Computed properties of HfZr4C4 (I4/m)

The starting structure is a calculated one from the Alexandria database (agm006044786).

How was it computed?
Structure relaxed by r2SCAN in our DFT code. Relaxed separately: PBEsol (our DFT code) and the machine-learned potential PET-MAD-S 1.6.

Computing times, on virtual CPUs of a shared Intel Xeon server
Method | k-points | One run
r2SCAN (our DFT code) | 7×7×7 | 48 s on 1 CPU
r2SCAN (VASP) | 7×7×7 | not given
PBEsol (our DFT code) | 7×7×7 | 44 s on 1 CPU
r2SCAN+SOC (our DFT code) | 7×7×7 | 84 s on 2 CPUs
HSE06 (our DFT code) | 7×7×7 | 1.8 min on 6 CPUs
PET-MAD-S 1.6 | n/a | under 1 s on 1 CPU
One run is the wall time to compute the 9-atom cell from scratch, at fixed geometry with those k-points, plus any analysis of its bands, orbitals and charges, which differs between methods.

The formation energy's elemental references include diamond-cubic C. The density of states is a broadened average over interpolated bands, and can be 20% or more from the value at the Fermi level itself.

What does the calculation predict?
Property | r2SCAN | PBEsol | PET-MAD-S 1.6
Formation energy (eV/atom) | −0.992 | −0.879 | −1.002
Volume per atom (Å³) | 14.46 | 14.08 | 14.45
Bulk modulus (GPa) | n/a | 197 | 167
Density of states at E_F (states/eV per atom) | 0.25 | 0.26 | n/a
Shear modulus (GPa) | n/a | 143 | 130
Debye temperature from elasticity (K) | n/a | 586 | 560
Highest phonon at Γ (cm⁻¹) | n/a | 621 | 619

It has no band gap in r2SCAN, and the states at the Fermi level are mainly Zr d. It has none in HSE06 either.

What is known of its stability?
At 0 K, PBEsol finds no imaginary vibration at the zone centre.

Where are the atoms?
data_HfZr4C4
_symmetry_space_group_name_H-M 'I4/m'
_symmetry_Int_Tables_number 87
_cell_length_a 7.447
_cell_length_b 7.447
_cell_length_c 4.695
_cell_angle_alpha 90
_cell_angle_beta 90
_cell_angle_gamma 90
loop_
_atom_site_label
_atom_site_fract_x
_atom_site_fract_y
_atom_site_fract_z
C1 0.2949 0.0966 0
Zr1 0.1882 0.3903 0
Hf1 0 0 0